Relaxed structures: AuAg

In AuAg, every Ag atom was replaced by Cu, Zn or Pd. Each began in the structure of AuAg, and the atoms and the lattice relaxed within its symmetry.

AuCu (Pmma), relaxed in r2SCAN (doubtful: two programs disagree under PBEsol):
{"group": "Pmma", "cell": {"a": 4.463, "b": 2.883, "c": 4.513}, "sites": [["Au", "2f", 0.25, 0.5, 0.2854], ["Cu", "2e", 0.25, 0, 0.7923]]}

AuCu (Pmma), relaxed in PBEsol (doubtful: two programs disagree under PBEsol):
{"group": "Pmma", "cell": {"a": 4.43, "b": 2.853, "c": 4.495}, "sites": [["Au", "2f", 0.25, 0.5, 0.2903], ["Cu", "2e", 0.25, 0, 0.7973]]}

AuZn (Pmma), relaxed in r2SCAN:
{"group": "Pmma", "cell": {"a": 4.51, "b": 3.064, "c": 4.517}, "sites": [["Au", "2f", 0.25, 0.5, 0.2636], ["Zn", "2e", 0.25, 0, 0.7648]]}

AuPd (P4/mmm), relaxed in r2SCAN:
{"group": "P4/mmm", "cell": {"a": 3.205, "c": 3.171}, "sites": [["Au", "1d", 0.5, 0.5, 0.5], ["Pd", "1a", 0, 0, 0]]}

AuPd (P4/mmm), relaxed in PBEsol:
{"group": "P4/mmm", "cell": {"a": 3.177, "c": 3.131}, "sites": [["Au", "1d", 0.5, 0.5, 0.5], ["Pd", "1a", 0, 0, 0]]}

AuPd (Pmma), held on the lattice of AuAg, relaxed in r2SCAN:
{"group": "Pmma", "cell": {"a": 4.813, "b": 2.851, "c": 5.077}, "sites": [["Au", "2f", 0.25, 0.5, 0.3254], ["Pd", "2e", 0.25, 0, 0.8295]]}

AuPd (Pmma), held on the lattice of AuAg, relaxed in PBEsol:
{"group": "Pmma", "cell": {"a": 4.745, "b": 2.831, "c": 5.004}, "sites": [["Au", "2f", 0.25, 0.5, 0.3289], ["Pd", "2e", 0.25, 0, 0.833]]}
